Tetragonal CsIn4I5 from first principles

CsIn4I5 was derived from RbIn4I5 (I4/m) by replacing Rb by Cs.

Method
Structure relaxed by r2SCAN in our DFT code. Also run on that structure: the hybrid HSE06 (our DFT code). Relaxed separately: PBEsol (our DFT code).

Computing times, on virtual CPUs of a shared AMD EPYC server
Method | k-points | One run
r2SCAN (our DFT code) | 4×4×4 | 65 s on 1 CPU
PBEsol (our DFT code) | 4×4×4 | 23 s on 1 CPU
r2SCAN+rVV10 (our DFT code) | 4×4×4 | 74 s on 2 CPUs
RS-DDH (VASP) | 2×2×2 | not given
HSE06 (our DFT code) | 2×2×2 | 52 s on 1 CPU
One run is the wall time to compute the 10-atom cell from scratch, at fixed geometry with those k-points, plus any analysis of its bands, orbitals and charges, which differs between methods. One run of RS-DDH (VASP) leaves out the run for its permittivity. Semilocal runs correct the energies, forces and stresses of HSE06 (our DFT code) for a coarse k-mesh, and a single run's time leaves them out.

Spin-orbit coupling is left out of the properties listed below, though the crystal holds I. The formation energy's elemental references include the I2 molecule. The HSE06 k-mesh is coarse, which can put its gap about 0.05 eV off.

Structure
The crystal is tetragonal (I4/m). Its primitive cell in extended XYZ format, in Å:
10
Lattice="-5.6503 5.6503 -3.5985 5.6503 -5.6503 -3.5985 -5.6503 -5.6503 3.5985" pbc="T T T"
Cs 0 0 0
In -2.235 -4.504 0
In -3.415 -1.147 -3.598
In -6.797 -2.235 0
In 1.147 -3.415 -3.598
I 0 0 -3.598
I -1.124 -7.666 0
I -4.527 2.016 -3.598
I -3.634 -1.124 0
I -2.016 -4.526 -3.598

Cs has 6 I at 3.60 to 3.80 Å; In has 6 I at 3.35 to 3.66 Å.

Properties
Property | Method and value
Band gap (eV) | r2SCAN gives 2.18, HSE06 gives 2.52, PBEsol gives 1.61
Formation energy (eV/atom) | r2SCAN gives −0.862, PBEsol gives −0.756
Volume per atom (Å³) | r2SCAN gives 45.95, PBEsol gives 42.63
Harmonic-mean electron mass (m_e) | r2SCAN gives 0.473, HSE06 gives 0.468, PBEsol gives 0.427
Harmonic-mean hole mass (m_e) | r2SCAN gives 0.68, HSE06 gives 0.65, PBEsol gives 0.57
Mean electronic permittivity | r2SCAN gives 5.31, PBEsol gives 6.51

In r2SCAN the gap is direct; the valence edge is mainly I p and In s; the conduction edge is mainly In p.

Stability
At 0 K, r2SCAN finds a vibration that is very soft or unstable.